Computed properties of BaPb2Zn3O6 (C2)

BaPb2Zn3O6 was built from BaZnO2 (P3121) by replacing 66.7% of the Ba by Pb in an ordered pattern.

We optimised the atoms and lattice with plane-wave PBE in VASP, keeping the symmetry. We then ran the hybrid PBE0@PBE (GPAW) on the result. For comparison we relaxed it with the machine-learned potential MACE-MPA-0.

Computing times, on virtual CPUs of a shared server
Method | k-points | One run
PBE (VASP) | 5×5×4 | not given
PBE0@PBE (GPAW) | 3×3×2 | 6.7 min on 6 CPUs
MACE-MPA-0 | n/a | under 1 s on 1 CPU
One run is the wall time to compute the 12-atom cell from scratch, at fixed geometry with those k-points, plus any analysis of its bands, orbitals and charges, which differs between methods.

The PBE0@PBE k-mesh misses a band edge, which was reached by a step of 0.09 eV along the PBE bands. Spin-orbit coupling is left out of the properties listed below, though the crystal holds Pb.

The crystal is monoclinic (C2). Its primitive cell in extended XYZ format, in Å:
12
Lattice="-2.8601 -4.9538 0 5.7645 -0.0256 -0.0373 -0.043 0.0248 6.9749" pbc="T T T"
O 2.415 -0.586 6.332
O 2.462 -3.249 1.141
O 4.294 -1.41 3.68
O 1.118 -3.14 5.255
O -0.492 -1.949 0.933
O -1.169 -4.455 3.472
Zn 1.201 -2.021 6.951
Zn 0.482 -4.909 4.636
Zn -1.747 -2.992 2.325
Ba -1.878 -3.169 5.812
Pb 3.828 -0.108 1.303
Pb 0.869 -1.702 3.309

Pb has 3 O at 2.35 to 2.43 Å.

Band gap (eV): PBE gives 2.26, PBE0@PBE gives 4.05
Formation energy (eV/atom): PBE gives −1.442, MACE-MPA-0 gives −1.561
Volume per atom (Å³): PBE gives 16.64, MACE-MPA-0 gives 16.73
Bulk modulus (GPa): MACE-MPA-0 gives 79

In PBE the gap is nearly direct; the valence edge is mainly O p.

At 0 K, MACE-MPA-0 finds no imaginary vibration at the zone centre.